Relaxed structures: ZnGeN2

A uniaxial stress strained ZnGeN2 along [100]. Positive strain is tensile. Indices refer to the conventional cell of the ordered crystal (P21/c). The atoms and the rest of the lattice relaxed, so that the only stress is the imposed one.

ZnGeN2 (P21/c), -1% uniaxial strain along [100], relaxed in PBE (VASP):
{"group": "P2_1/c", "cell": {"a": 5.499, "b": 6.473, "c": 5.538, "beta": 91.25}, "sites": [["Ge", "4e", 0.168, 0.6373, 0.5843], ["N", "4e", 0.1804, 0.1213, 0.9242], ["N", "4e", 0.2962, 0.6466, 0.8994], ["Zn", "4e", 0.3233, 0.1325, 0.5939]]}

ZnGeN2 (P21/c), +1% uniaxial strain along [100], relaxed in PBE (VASP):
{"group": "P2_1/c", "cell": {"a": 5.61, "b": 6.432, "c": 5.52, "beta": 91.33}, "sites": [["Ge", "4e", 0.1674, 0.6373, 0.584], ["N", "4e", 0.1756, 0.1226, 0.9222], ["N", "4e", 0.2993, 0.6475, 0.8983], ["Zn", "4e", 0.3241, 0.133, 0.5937]]}

ZnGeN2 (P21/c), +2% uniaxial strain along [100], relaxed in PBE (VASP):
{"group": "P2_1/c", "cell": {"a": 5.666, "b": 6.412, "c": 5.511, "beta": 91.38}, "sites": [["Ge", "4e", 0.167, 0.6373, 0.5839], ["N", "4e", 0.1734, 0.1232, 0.9213], ["N", "4e", 0.3006, 0.648, 0.8978], ["Zn", "4e", 0.3244, 0.1332, 0.5936]]}

ZnGeN2 (P21/c), +2% uniaxial strain along [100], other dimensions held, relaxed in PBE (VASP):
{"group": "P2_1/c", "cell": {"a": 5.666, "b": 6.453, "c": 5.529, "beta": 91.31}, "sites": [["Ge", "4e", 0.167, 0.6372, 0.5837], ["N", "4e", 0.174, 0.1228, 0.9221], ["N", "4e", 0.2998, 0.648, 0.8978], ["Zn", "4e", 0.324, 0.1332, 0.5935]]}
